Ru12AlSi3 (P4/mmm)

Ru12AlSi3 was derived from Ni12AlSi3 (P4/mmm) by replacing Ni by Ru.

Method
The geometry is from r2SCAN (our DFT code, 500 eV cutoff) under symmetry constraints. Values from the hybrid HSE06 (our DFT code), PBEsol (our DFT code) and the machine-learned potential MACE-MPA-0 follow a separate relaxation.

Computing times, on virtual CPUs of a shared AMD EPYC server
Method | k-points | One run
r2SCAN (our DFT code) | 9×9×2 | 75 s on 1 CPU
r2SCAN (VASP) | 9×9×2 | not given
PBEsol (our DFT code) | 9×9×2 | 42 s on 1 CPU
r2SCAN (our DFT code, second run) | 9×9×2 | 54 s on 1 CPU
HSE06 (our DFT code) | 9×9×2 | 69 s on 8 CPUs
HSE12 (our DFT code) | 9×9×2 | 2.3 min on 8 CPUs
MACE-MPA-0 | n/a | under 1 s on 1 CPU
One run is the wall time to compute the 16-atom cell from scratch, at fixed geometry with those k-points, plus any analysis of its bands, orbitals and charges, which differs between methods.

A machine-learned potential finds that this structure, once disturbed, distorts and gains at least 144 meV per atom. HSE06 tends to make a metal's bands too wide and its moments too large, so a GGA is often nearer to measurement. The density of states is a broadened average over interpolated bands, and can be 20% or more from the value at the Fermi level itself.

Properties
Property | r2SCAN | HSE06 | PBEsol | MACE-MPA-0
Formation energy (eV/atom) | 0.048 | 0.050 | 0.025 | 0.005
Volume per atom (Å³) | 13.38 | 13.15 | 13.24 | 13.70
Density of states within 0.4 eV of E_F (states/eV per atom) | 1.39 | 1.05 | 1.42 | n/a
Highest phonon at Γ (cm⁻¹) | n/a | n/a | 304 | 239

It has no band gap in r2SCAN, and the states at the Fermi level are mainly Ru d. It has none in HSE06 or HSE12 either.

Stability
At 0 K, PBEsol finds it unstable, with imaginary vibration at the zone centre (down to 78i cm⁻¹). In r2SCAN it is unstable against its elements.

Structure
{"space_group": "P4/mmm (No. 123)", "abc_angstrom": [3.772, 3.772, 15.038], "angles": [90, 90, 90], "sites": [["Al", "1c", 0.5, 0.5, 0], ["Si", "1d", 0.5, 0.5, 0.5], ["Si", "2h", 0.5, 0.5, 0.2532], ["Ru", "1a", 0, 0, 0], ["Ru", "1b", 0, 0, 0.5], ["Ru", "2g", 0, 0, 0.2513], ["Ru", "4i", 0, 0.5, 0.1288], ["Ru", "4i", 0, 0.5, 0.376]]}